Relaxed structures: GeTe

One point defect at a time was put into strained GeTe: Ge vacancy; Ge-on-Te antisite. The perfect cell has 32 atoms. Its lattice was held, and the atoms relaxed.

GeTe (R3m), under -1.5% of biaxial strain in the (0001) plane, relaxed in PBEsol (GPAW):
{"group": "R3m", "cell": {"a": 4.1, "c": 10.557}, "sites": [["Ge", "3a", 0, 0, 0.9992], ["Te", "3a", 0, 0, 0.5218]]}

GeTe (R3m), under -1.5% of biaxial strain in the (0001) plane, relaxed in PBE (VASP):
{"group": "R3m", "cell": {"a": 4.1, "c": 11.283}, "sites": [["Ge", "3a", 0, 0, 0.9948], ["Te", "3a", 0, 0, 0.5262]]}

A neutral Ge vacancy in GeTe (R3m), under -1.5% of biaxial strain in the (0001) plane, 32-atom cell, relaxed in PBEsol (GPAW):
{"group": "R3m", "cell": {"a": 16.4, "c": 10.557}, "sites": [["Ge", "9b", 0.0035, 0.5018, 0.9891], ["Ge", "9b", 0.0826, 0.1652, 0.6707], ["Ge", "9b", 0.1666, 0.0833, 0.3345], ["Ge", "18c", 0.0022, 0.2483, 0.0043], ["Te", "3a", 0, 0, 0.4813], ["Te", "9b", 0.0813, 0.1626, 0.1446], ["Te", "9b", 0.167, 0.3339, 0.8135], ["Te", "9b", 0.1686, 0.0843, 0.8102], ["Te", "18c", 0.001, 0.2501, 0.478]]}

A neutral Ge-on-Te antisite in GeTe (R3m), under -1.5% of biaxial strain in the (0001) plane, 32-atom cell, relaxed in PBEsol (GPAW):
{"group": "R3m", "cell": {"a": 16.4, "c": 10.557}, "sites": [["Ge", "3a", 0, 0, 0.4933], ["Ge", "3a", 0, 0, 0.9996], ["Ge", "9b", 0.0009, 0.5005, 0.9991], ["Ge", "9b", 0.0811, 0.1622, 0.6581], ["Ge", "9b", 0.1494, 0.0747, 0.3512], ["Ge", "18c", 0.0849, 0.4172, 0.6654], ["Te", "9b", 0.0827, 0.1655, 0.1459], ["Te", "9b", 0.1667, 0.3333, 0.8084], ["Te", "9b", 0.1672, 0.0836, 0.8097], ["Te", "18c", 0.0846, 0.4168, 0.1436]]}

A neutral Ge-on-Te antisite in GeTe (R3m), under -1.5% of biaxial strain in the (0001) plane, 32-atom cell, relaxed in PBE (VASP):
{"group": "R3m", "cell": {"a": 16.4, "c": 11.283}, "sites": [["Ge", "3a", 0, 0, 0.0056], ["Ge", "3a", 0, 0, 0.487], ["Ge", "9b", 0.0014, 0.5007, 0.0052], ["Ge", "9b", 0.0811, 0.1622, 0.6631], ["Ge", "9b", 0.1505, 0.0753, 0.3571], ["Ge", "18c", 0.0004, 0.2495, 0.0035], ["Te", "9b", 0.0006, 0.5003, 0.4674], ["Te", "9b", 0.0829, 0.1658, 0.1404], ["Te", "9b", 0.1674, 0.0837, 0.8044], ["Te", "18c", 0.0847, 0.4168, 0.1396]]}
